Relaxed structures: FeB4

Biaxial strain was applied to FeB4 in the (010) plane. Positive strain is tensile. The atoms and the rest of the lattice relaxed, so that the only stress is the imposed one.

FeB4 (Pnnm), -3% biaxial strain in the (010) plane, relaxed in PBEsol (VASP):
{"group": "Pnnm", "cell": {"a": 4.334, "b": 5.342, "c": 2.902}, "sites": [["B", "4g", 0.1622, 0.8794, 0.5], ["B", "4g", 0.2494, 0.1907, 0.5], ["Fe", "2d", 0, 0.5, 0.5]]}

FeB4 (Pnnm), -1.5% biaxial strain in the (010) plane, relaxed in PBEsol (VASP):
{"group": "Pnnm", "cell": {"a": 4.401, "b": 5.3, "c": 2.947}, "sites": [["B", "4g", 0.1623, 0.8763, 0.5], ["B", "4g", 0.2499, 0.1889, 0.5], ["Fe", "2d", 0, 0.5, 0.5]]}

FeB4 (Pnnm), +1.5% biaxial strain in the (010) plane, relaxed in PBEsol (VASP):
{"group": "Pnnm", "cell": {"a": 4.536, "b": 5.235, "c": 3.037}, "sites": [["B", "4g", 0.1605, 0.8714, 0.5], ["B", "4g", 0.2484, 0.6864, 0], ["Fe", "2d", 0, 0.5, 0.5]]}

FeB4 (Pnnm), +3% biaxial strain in the (010) plane, relaxed in PBEsol (VASP):
{"group": "Pnnm", "cell": {"a": 4.603, "b": 5.211, "c": 3.082}, "sites": [["B", "4g", 0.1601, 0.8697, 0.5], ["B", "4g", 0.2477, 0.6856, 0], ["Fe", "2d", 0, 0.5, 0.5]]}

FeB4 (Pnnm), +3% biaxial strain in the (010) plane, other dimensions held, relaxed in PBEsol (VASP):
{"group": "Pnnm", "cell": {"a": 4.603, "b": 5.264, "c": 3.082}, "sites": [["B", "4g", 0.1614, 0.8699, 0.5], ["B", "4g", 0.2495, 0.6854, 0], ["Fe", "2d", 0, 0.5, 0.5]]}
